Relaxed structures: HfWO5

The amount of N in HfWO5 was varied, by putting it in place of one O atom (site 4 of 5) in cells of 49, 28 and 14 atoms. In each cell the atoms and the lattice relaxed.

HfWO5 (Pm), relaxed in revPBE (SIESTA):
{"group": "Pm", "cell": {"a": 3.943, "b": 3.824, "c": 6.666, "beta": 98.78}, "sites": [["Hf", "1a", 0.3059, 0, 0.2137], ["O", "1a", 0.198, 0, 0.8335], ["O", "1a", 0.6027, 0, 0.5127], ["O", "1a", 0.7528, 0, 0.0903], ["O", "1b", 0.2275, 0.5, 0.2693], ["O", "1b", 0.6892, 0.5, 0.7955], ["W", "1a", 0.724, 0, 0.785]]}

N substituting for O (site 4 of 5) in HfWO5 (Pm), 2.86% N, relaxed in r2SCAN (our DFT code) (doubtful: the cells may differ in a second way, such as a distortion that only some of them made, so their differences needn't come from the stated change):
49
Lattice="7.7306 3.8736 0.4756 5.2812 -3.8654 -6.1318 1.4152 7.7586 -6.3897" pbc="T T T"
O 13.341 7.688 -11.535
Hf 7.54 3.808 -11.039
O 7.217 5.765 -10.824
O 11.065 5.741 -10.564
O 8.182 3.852 -9.058
O 8.355 7.713 -9.128
O 12.155 7.733 -8.859
O 12.158 3.844 -8.847
W 4.493 4.09 -7.558
O 4.389 1.972 -7.524
O 4.414 5.846 -7.503
W 4.536 7.973 -7.523
W 8.383 7.975 -7.363
W 8.353 0.213 -7.319
O 8.249 1.972 -7.261
W 8.352 4.097 -7.297
O 8.251 5.854 -7.271
O 8.287 9.728 -7.331
O 6.344 7.807 -7.231
O 6.272 0.03 -7.097
O 6.277 3.894 -7.096
W 12.207 4.086 -7.073
O 12.088 1.989 -7.018
O 10.136 0.027 -6.888
O 10.149 3.919 -6.944
O 10.175 7.778 -6.892
O 4.182 -0.034 -5.608
O 4.213 3.815 -5.61
N 4.221 7.696 -5.61
O 8.074 -0.072 -5.376
O 8.077 3.82 -5.364
O 8.084 7.721 -5.416
Hf 2.291 3.784 -4.96
Hf 6.158 -0.075 -4.716
Hf 6.154 3.774 -4.701
O 1.963 5.732 -4.697
Hf 6.184 7.667 -4.697
Hf 10.015 -0.07 -4.464
O 5.81 5.738 -4.468
O 5.819 1.856 -4.413
Hf 10.02 3.796 -4.394
O 9.678 1.848 -4.232
O 9.666 5.747 -4.216
O 2.968 3.846 -2.955
O 2.896 -0.066 -2.926
O 6.824 3.878 -2.723
O 2.986 1.976 -1.128
O 0.984 0.058 -1.045
W 6.95 4.097 -0.948

N substituting for O (site 4 of 5) in HfWO5 (Pm), 2.86% N, relaxed in PBEsol (our DFT code) (doubtful: the cells may differ in a second way, such as a distortion that only some of them made, so their differences needn't come from the stated change):
49
Lattice="7.7335 3.8544 0.4344 5.3226 -3.8551 -6.1688 1.4486 7.7238 -6.4001" pbc="T T T"
O 13.432 7.648 -11.612
Hf 7.628 3.79 -11.096
O 7.296 5.738 -10.875
O 11.142 5.714 -10.641
O 8.367 7.681 -9.176
O 8.216 3.835 -9.11
O 12.179 3.825 -8.927
O 12.187 7.693 -8.936
O 4.431 1.96 -7.551
W 4.529 4.046 -7.588
O 4.458 5.818 -7.533
W 4.566 7.914 -7.543
W 8.391 0.187 -7.368
W 8.415 7.915 -7.405
O 8.324 9.685 -7.372
O 8.294 1.959 -7.307
W 8.391 4.053 -7.342
O 8.295 5.827 -7.315
O 6.383 7.766 -7.245
O 6.319 0.021 -7.142
O 12.137 1.974 -7.089
O 6.324 3.868 -7.136
W 12.247 4.039 -7.147
O 10.196 3.892 -7.002
O 10.22 7.737 -6.953
O 10.183 0.018 -6.941
O 4.231 -0.037 -5.633
O 4.262 3.8 -5.634
N 4.257 7.658 -5.633
O 8.136 7.688 -5.453
O 8.122 -0.075 -5.418
O 8.128 3.802 -5.403
Hf 2.34 3.772 -4.988
Hf 6.205 -0.073 -4.768
Hf 6.202 3.763 -4.75
Hf 6.224 7.641 -4.757
O 2.001 5.709 -4.707
Hf 10.068 -0.072 -4.542
O 5.86 1.85 -4.459
Hf 10.074 3.78 -4.461
O 5.847 5.717 -4.51
O 9.722 1.838 -4.291
O 9.712 5.723 -4.274
O 2.964 3.833 -2.973
O 2.894 -0.06 -2.944
O 6.804 3.862 -2.762
O 0.992 0.053 -1.064
O 2.992 1.969 -1.139
W 6.951 4.055 -0.982

N substituting for O (site 4 of 5) in HfWO5 (Pm), 5% N, relaxed in r2SCAN (our DFT code):
28
Lattice="0 -7.5935 0 2.499 -3.7967 6.6411 -5.3212 0 6.1322" pbc="T T T"
O 0.501 -5.68 1.788
O 0.501 -1.913 1.788
O -2.43 -7.593 3.201
O -2.335 -3.797 3.16
W -2.148 -3.797 4.945
W -2.135 -7.593 5.036
O -2.301 -5.691 5.019
O -2.301 -1.902 5.019
O -4.341 -7.593 5.158
W 1.758 -7.593 5.197
O -4.291 -3.797 5.156
W 1.74 -3.797 5.184
O 1.586 -9.489 5.261
O 1.586 -5.698 5.261
O -0.377 -3.797 5.256
O -0.347 -7.593 5.353
N -2.501 -7.593 6.919
O -2.466 -3.797 6.895
O 1.434 -7.593 7.162
O 1.351 -3.797 7.166
Hf -4.49 -7.593 7.586
Hf -4.406 -3.797 7.551
Hf -0.496 -7.593 7.816
Hf -0.523 -3.797 7.93
O -0.989 -9.476 8.081
O -0.989 -5.711 8.081
O -3.602 -3.797 9.533
O -3.68 -7.593 9.555

N substituting for O (site 4 of 5) in HfWO5 (Pm), 5% N, relaxed in PBEsol (our DFT code):
28
Lattice="0 -7.5978 0 2.4595 -3.7989 6.6277 -5.3496 0 6.1622" pbc="T T T"
O 0.511 -5.685 1.762
O 0.511 -1.913 1.762
O -2.477 -7.598 3.218
O -2.379 -3.799 3.174
O -2.326 -5.694 5.033
W -2.191 -3.799 4.963
O -2.326 -1.904 5.033
W -2.178 -7.598 5.058
O -4.359 -7.598 5.181
W 1.711 -7.598 5.197
O -4.312 -3.799 5.185
W 1.694 -3.799 5.186
O 1.557 -9.494 5.257
O 1.557 -5.701 5.257
O -0.408 -3.799 5.269
O -0.376 -7.598 5.366
N -2.524 -7.598 6.944
O -2.488 -3.799 6.92
O 1.406 -7.598 7.163
O 1.324 -3.799 7.164
Hf -4.505 -7.598 7.601
Hf -4.428 -3.799 7.567
Hf -0.527 -7.598 7.807
Hf -0.551 -3.799 7.923
O -1.016 -9.483 8.068
O -1.016 -5.713 8.068
O -3.763 -7.598 9.58
O -3.695 -3.799 9.559

N substituting for O (site 4 of 5) in HfWO5 (Pm), 10% N, relaxed in r2SCAN (our DFT code):
14
Lattice="3.9516 3.818 0.2124 3.9516 -3.818 0.2124 -2.4505 0 -6.6217" pbc="T T T"
N 0.446 0 -5.841
O 4.335 0 -5.665
Hf -1.546 0 -5.187
Hf 2.436 0 -4.91
O 1.983 -1.916 -4.771
O 1.983 1.916 -4.771
O -0.887 0 -3.203
O 2.939 0 -2.96
O 3.054 -1.91 -1.13
W 3.241 0 -1.143
O 3.054 1.91 -1.13
O 1.006 0 -1.003
W 7.155 0 -0.982
O 5.019 0 -0.896

N substituting for O (site 4 of 5) in HfWO5 (Pm), 10% N, relaxed in PBEsol (our DFT code):
14
Lattice="3.9393 3.8186 0.1933 3.9393 -3.8186 0.1933 -2.4116 0 -6.6091" pbc="T T T"
N 0.485 0 -5.832
O 4.363 0 -5.679
Hf -1.499 0 -5.185
Hf 2.462 0 -4.927
O 2.01 -1.917 -4.797
O 2.01 1.917 -4.797
O -0.894 0 -3.198
O 2.913 0 -2.971
O 3.053 -1.911 -1.143
W 3.22 0 -1.149
O 3.053 1.911 -1.143
O 1.016 0 -1.005
W 7.127 0 -1.01
O 5.011 0 -0.915

N substituting for O (site 4 of 5) in HfWO5 (Pm), 10% N, relaxed in revPBE (SIESTA):
14
Lattice="4.0054 3.8625 0.1973 4.0054 -3.8625 0.1973 -2.4536 0 -6.7128" pbc="T T T"
N 0.501 0 -5.936
O 4.4 0 -5.771
Hf -1.51 0 -5.271
Hf 2.49 0 -4.97
O 2.07 -1.947 -4.868
O 2.07 1.947 -4.868
O -0.864 0 -3.242
O 2.929 0 -3.001
O 3.097 -1.934 -1.163
W 3.282 0 -1.167
O 3.097 1.934 -1.163
O 1.006 0 -0.989
O 5.082 0 -0.991
W 7.244 0 -1.024
